Relaxed structures: NiSe

In NiSe, every Ni atom was replaced by Mn, Co or Zn. Each began in the structure of NiSe, and the atoms and the lattice relaxed within its symmetry.

MnSe (P63/mmc), held on the lattice of NiSe, spin-polarized, relaxed in PBEsol (Quantum ESPRESSO):
{"group": "P6_3/mmc", "cell": {"a": 3.65, "c": 5.104}, "sites": [["Mn", "2a", 0, 0, 0], ["Se", "2c", "1/3", "2/3", 0.25]]}
